Relaxed structures: Ta2VMn

Biaxial strain was applied to Ta2VMn in the (001) plane. Positive strain is tensile. Indices refer to the conventional cell of the ordered crystal (P2/m). The atoms and the rest of the lattice relaxed, so that the only stress is the imposed one.

Ta2VMn (P2/m), -2% biaxial strain in the (001) plane, relaxed in PBE (VASP):
{"group": "P2/m", "cell": {"a": 2.774, "b": 4.12, "c": 5.337, "beta": 99.62}, "sites": [["Mn", "1g", 0.5, 0, 0.5], ["Ta", "2n", 0.2598, 0.5, 0.7453], ["V", "1a", 0, 0, 0]]}

Ta2VMn (P2/m), -1% biaxial strain in the (001) plane, relaxed in PBE (VASP):
{"group": "P2/m", "cell": {"a": 2.802, "b": 4.162, "c": 5.273, "beta": 99.96}, "sites": [["Mn", "1g", 0.5, 0, 0.5], ["Ta", "2n", 0.2596, 0.5, 0.7456], ["V", "1a", 0, 0, 0]]}

Ta2VMn (P2/m), +1% biaxial strain in the (001) plane, relaxed in PBE (VASP):
{"group": "P2/m", "cell": {"a": 2.859, "b": 4.246, "c": 5.168, "beta": 100.47}, "sites": [["Mn", "1g", 0.5, 0, 0.5], ["Ta", "2n", 0.2596, 0.5, 0.7463], ["V", "1a", 0, 0, 0]]}

Ta2VMn (P2/m), +2% biaxial strain in the (001) plane, relaxed in PBE (VASP):
{"group": "P2/m", "cell": {"a": 2.887, "b": 4.288, "c": 5.125, "beta": 100.67}, "sites": [["Mn", "1g", 0.5, 0, 0.5], ["Ta", "2n", 0.2599, 0.5, 0.7465], ["V", "1a", 0, 0, 0]]}

Ta2VMn (P2/m), +2% biaxial strain in the (001) plane, other dimensions held, relaxed in PBE (VASP):
{"group": "P2/m", "cell": {"a": 2.887, "b": 4.288, "c": 5.22, "beta": 100.44}, "sites": [["Mn", "1g", 0.5, 0, 0.5], ["Ta", "2n", 0.2606, 0.5, 0.7462], ["V", "1a", 0, 0, 0]]}
